Relaxed structures: Sc3Ti3FeBiSb

The Sb and Bi atoms of Sc3Ti3FeBiSb were arranged in different patterns on the sites that they share. All patterns used one cell of 18 atoms with 4 of these sites, and the atoms and the lattice relaxed.

Sc3Ti3FeBiSb (P-6), spin-polarized, relaxed in r2SCAN (VASP):
{"group": "P-6", "cell": {"a": 7.353, "c": 3.951}, "sites": [["Bi", "1f", "2/3", "1/3", 0.5], ["Fe", "1a", 0, 0, 0], ["Sb", "1d", "1/3", "2/3", 0.5], ["Sc", "3j", 0.0056, 0.6138, 0], ["Ti", "3k", 0.002, 0.2176, 0.5]]}

Sc3Ti3FeBiSb (P-62c), spin-polarized, relaxed in PBEsol (VASP):
{"group": "P-62c", "cell": {"a": 7.318, "c": 7.627}, "sites": [["Bi", "2d", "1/3", "2/3", 0.75], ["Fe", "2a", 0, 0, 0], ["Sb", "2c", "1/3", "2/3", 0.25], ["Sc", "6g", 0, 0.3859, 0], ["Ti", "6h", 0.0035, 0.7843, 0.25]]}

Sc3Ti3FeBiSb (P-62m), spin-polarized, relaxed in PBEsol (VASP):
{"group": "P-62m", "cell": {"a": 7.318, "c": 7.626}, "sites": [["Bi", "2d", "1/3", "2/3", 0.5], ["Fe", "2e", 0, 0, 0.249], ["Sb", "2c", "1/3", "2/3", 0], ["Sc", "6i", 0, 0.3859, 0.2452], ["Ti", "3f", 0, 0.7806, 0], ["Ti", "3g", 0, 0.7843, 0.5]]}
